Crystal record: V2CdBr6 (C2/m)

The starting structure is a calculated one from the Alexandria database (agm005811698).

Method
VASP relaxed the cell in HSE06+D3, with PBE PAW potentials (V_sv, Br, Cd), a 500 eV cutoff, Gaussian smearing of 0.02 eV, 25% exact exchange screened at 0.2 1/Å, Pulay mixing, and energies, forces and stresses corrected to twice the k-points along each axis by r2SCAN's change. A copy was also relaxed with r2SCAN+D3(BJ) (our DFT code).

Computing times, on virtual CPUs of a shared AMD EPYC server
Method | k-points | One run
HSE06+D3 (VASP) | 4×4×2 | not given
r2SCAN+D3(BJ) (our DFT code) | 7×7×3 | 2 min on 1 CPU
r2SCAN+D3(BJ)-ATM (our DFT code) | 7×7×3 | 68 s on 1 CPU
HSE12 (our DFT code) | 4×4×2 | 1.7 min on 2 CPUs
PBEsol+DMFT (w2dynamics) | 10×10×4 | not given
One run is the wall time to compute the 9-atom cell from scratch, at fixed geometry with those k-points, plus any analysis of its bands, orbitals and charges, which differs between methods. Semilocal runs correct the energies, forces and stresses of HSE06+D3 (VASP) and HSE12 (our DFT code) for a coarse k-mesh, and a single run's time leaves them out. DMFT's k-points and times are for primitive cells, which can have fewer atoms, and one run covers its bands and all the iterations of its loop.

The formation energy's elemental references include the Br2 molecule. HSE06+D3 (VASP): In tests on layered crystals, this functional mostly had a layer's own lattice within 1%, but put the layers 2 to 3% too far apart. The HSE06+D3 k-mesh is coarse, which can put its gap about 0.1 eV off. Bulk V2CdBr6 was computed with parallel spins. At its relaxed geometry under rVV10, the lower of two antiparallel starts ends about 20 meV per magnetic atom lower, so the moment, gap and stability given are not the ground state's.

Structure
The crystal is monoclinic (C2/m). Its primitive cell in JSON:
{"lattice_angstrom": [[0.0, -3.8805, 0.0], [-7.2084, 1.9402, -0.0341], [2.5017, 0.0, -8.9324]], "species": ["V", "V", "Br", "Br", "Br", "Br", "Br", "Br", "Cd"], "fractional": [[0.6678, 0.3357, 0.3365], [0.3322, 0.6643, 0.6635], [0.9614, 0.9229, 0.6888], [0.0386, 0.0771, 0.3112], [0.7023, 0.4047, 0.6312], [0.2977, 0.5953, 0.3688], [0.6416, 0.2831, 0.0427], [0.3584, 0.7169, 0.9573], [0.0, 0.0, 0.0]]}

Properties
Method | Band gap (eV) | Formation energy (eV/atom) | Spin moment per atom (μB) | Volume per atom (Å³)
HSE06+D3 | 3.18 | n/a | 0.67 | 27.80
r2SCAN+D3(BJ) | 1.92 | −1.369 | 0.67 | 26.78

In HSE06+D3 the valence edge is mainly V d; the conduction edge is mainly Cd s and Br p. LDA in the program VASP disagrees on the band gap, giving 0.61 eV. Local-orbital LDA in the program SIESTA disagrees on the band gap, giving 0.68 eV. OFR2 in the program VASP has no result, as it failed a test of convergence. Dynamical mean-field theory (PBEsol+DMFT in w2dynamics; U = 5.8 eV and J = 0.64 eV on V d; a static U of 3 eV on Br p) describes the paramagnet at 600 K. Such results depend on U and J, and a gap is typically 0.6 eV off. The paramagnet is an insulator, whose states are 89% V d just below the gap and 45% just above. It has a gap of about 2.4 eV and unscreened d moments of up to 3.0 μB.

Stability
At 0 K, rVV10 in our DFT code finds no imaginary vibration at the zone centre.